Computed properties of CaIn2Ga2 (P-3m1)

CaIn2Ga2 was modelled from CaIn2Ge2 (P-3m1) by replacing Ge by Ga.

Method
Our DFT code relaxed the cell in r2SCAN, with our DFT code's soft PAW datasets, plane waves to 500 eV, Gaussian smearing of 0.1 eV. A copy was also relaxed with PBEsol (our DFT code).

Computing times, on virtual CPUs of a shared AMD EPYC server
Method | k-points | One run
r2SCAN (our DFT code) | 9×9×5 | 37 s on 1 CPU
PBEsol (our DFT code) | 9×9×5 | 18 s on 1 CPU
OFR2 (VASP) | 9×9×5 | not given
SCAN (VASP) | 9×9×5 | not given
HSE06 (our DFT code) | 7×7×4 | 48 s on 2 CPUs
One run is the wall time to compute the 5-atom cell from scratch, at fixed geometry with those k-points, plus any analysis of its bands, orbitals and charges, which differs between methods.

A machine-learned potential finds that this structure, once disturbed, distorts and gains at least 42 meV per atom. The plasma energy is the unscreened one, from the bands' slopes on the Fermi surface, which was sampled on a fine grid of its own, and not on the k-mesh. It is not the plasmon's energy, which is shifted by transitions between bands. Among metals that have been measured, Drude fits to optical data mostly come within 10% of such values for simple and noble metals. They are up to about 40% lower for transition metals and their compounds, and lower still for strongly correlated ones. The mean over directions is a root mean square. The product ρλ of resistivity and mean free path follows from the Fermi surface alone, which was sampled on a fine grid of its own, and not on the k-mesh. It assumes one mean free path λ for all electrons, and gives neither ρ nor λ by itself. The smaller it is, the less resistivity a thin film's or wire's surfaces add. As a guide to real films it is rough: among metals that have been measured, fits to resistivity against thickness match it for some, and are larger for most, at times tenfold. The mean over directions is a harmonic one.

Structure
The crystal is trigonal (P-3m1). Its primitive cell in POSCAR format:
CaIn2Ga2
1.0
4.6174 0 0
-2.3087 3.9988 0
0 0 6.8655
Ca Ga In
1 2 2
Direct
0 0 0
0.3333 0.6667 0.7416
0.6667 0.3333 0.2584
0.3333 0.6667 0.3173
0.6667 0.3333 0.6827

Stability
At 0 K, PBEsol finds it unstable against strain.

Properties
Formation energy (eV/atom): r2SCAN gives −0.289, PBEsol gives −0.221
Volume per atom (Å³): r2SCAN gives 25.35, PBEsol gives 24.57
Drude plasma energy (mean over directions), in eV: r2SCAN gives 4.50, PBEsol gives 4.73
Resistivity times mean free path, ρλ (mean over directions), in 10⁻¹⁶ Ω m²: r2SCAN gives 19.8, PBEsol gives 17.4

It has no band gap in r2SCAN, and the states at the Fermi level are mainly Ga p and In p. It has none in HSE06 either.